Computed properties of Zr8Si5Ge3 (Cm)

This crystal was built from Ti8Si5Ge3 (Cm; itself made from TiSi by substitution) by replacing Ti by Zr.

How was it computed?
We optimised the atoms and lattice with plane-wave PBE in VASP, keeping the symmetry. For comparison we relaxed it with the machine-learned potential SevenNet-0 and r2SCAN (VASP).

Computing times, on virtual CPUs of a shared server
Method | k-points | One run
PBE (VASP) | 5×5×5 | 4.7 min on 8 CPUs
r2SCAN (VASP) | 5×5×5 | 4.4 min on 16 CPUs
SevenNet-0 | n/a | under 1 s on 1 CPU
One run is the wall time to compute the 16-atom cell from scratch, at fixed geometry with those k-points, plus any analysis of its bands, orbitals and charges, which differs between methods.

A machine-learned potential finds that this structure, once disturbed, distorts and gains at least 197 meV per atom. The density of states is a broadened average over interpolated bands, and can be 20% or more from the value at the Fermi level itself.

What does the calculation predict?
Property | Method and value
Formation energy (eV/atom) | PBE gives −0.696, SevenNet-0 gives −0.780
Volume per atom (Å³) | PBE gives 18.53, SevenNet-0 gives 18.51, r2SCAN gives 18.39
Density of states within 0.4 eV of E_F (states/eV per atom) | PBE gives 0.45, r2SCAN gives 0.40

It has no band gap in PBE, and the states at the Fermi level are mainly Zr d.

What is known of its stability?
At 0 K, SevenNet-0 finds it unstable, with imaginary vibration at the zone centre (down to 64i cm⁻¹).

Where are the atoms?
data_Zr8Si5Ge3
_symmetry_space_group_name_H-M 'Cm'
_symmetry_Int_Tables_number 8
_cell_length_a 10.586
_cell_length_b 8.191
_cell_length_c 7.191
_cell_angle_alpha 90
_cell_angle_beta 108.01
_cell_angle_gamma 90
loop_
_atom_site_label
_atom_site_fract_x
_atom_site_fract_y
_atom_site_fract_z
Si1 0.028 0.2776 0.2456
Si2 0.2099 0 0.7653
Si3 0.3436 0 0.2378
Si4 0.7052 0 0.265
Zr1 0.2731 0.2058 0.4979
Zr2 0.5715 0 0.5561
Zr3 0.4749 0 0.9371
Zr4 0.2759 0.2911 0.0114
Zr5 0.9749 0 0.4303
Zr6 0.0751 0 0.067
Ge1 0.0298 0.2258 0.745
Ge2 0.8374 0 0.7416